Sr3Ca3SeTeS4 (P1)

This crystal was derived from Ca6SeTe5 (C2/m) by replacing 80% of the Te by S in an ordered pattern, then making a 1 + 1 superlattice of Ca and Sr (001) planes (on the ordered crystal's own axes).

Structure relaxed by HSE06 in the program VASP. Relaxed separately: r2SCAN (VASP) and the machine-learned potential PET-OMat-S.

Computing times, on virtual CPUs of a shared AMD EPYC server
Method | k-points | One run
HSE06 (VASP) | 2×2×2 | 4.7 min on 8 CPUs
r2SCAN (VASP) | 4×4×4 | 3.5 min on 6 CPUs
M08-SO (VASP) | 2×2×2 | 32 min on 8 CPUs
PET-OMat-S | n/a | under 1 s on 1 CPU
One run is the wall time to compute the 12-atom cell from scratch, at fixed geometry with those k-points, plus any analysis of its bands, orbitals and charges, which differs between methods. Semilocal runs correct the energies, forces and stresses of HSE06 (VASP) for a coarse k-mesh, and a single run's time leaves them out.

Spin-orbit coupling is left out of the properties listed below, though the crystal holds Te. The formation energy's elemental references include the S8 molecule. The HSE06 k-mesh is coarse, which can put its gap about 0.05 eV off.

Property | HSE06 | r2SCAN | PET-OMat-S
Band gap (eV) | 2.93 | 2.45 | n/a
Formation energy (eV/atom) | −2.180 | −2.317 | −2.020
Volume per atom (Å³) | 27.42 | 27.50 | 27.71
Bulk modulus (GPa) | n/a | n/a | 46
Harmonic-mean hole mass (m_e) | n/a | 0.54 | n/a

In HSE06 the gap is indirect; the valence edge is mainly Te p, S p and Se p; the conduction edge is mainly Sr d and Ca d. M08-SO typically makes a semiconductor's gap 1.7 eV too wide. The hybrid M08-SO in the program VASP disagrees on the band gap, giving 4.69 eV.

At 0 K, PET-OMat-S finds no imaginary vibration at the zone centre.

The crystal is triclinic, P1 (No. 1), with a = 7.374 Å, b = 7.390 Å, c = 7.391 Å, α = 60.0°, β = 70.6°, γ = 80.4°. Its sites are Sr (0.254, 0.015, 0.229), (0.258, 0.661, 0.934), (0.254, 0.324, 0.582); Ca (0.748, 0.021, 0.757), (0.748, 0.320, 0.098), (0.744, 0.660, 0.400); Se (0.513, 0.994, 0.498); S (0.988, 0.000, 0.003), (0.988, 0.333, 0.338), (0.512, 0.336, 0.827), (0.511, 0.666, 0.165); Te (0.984, 0.670, 0.671).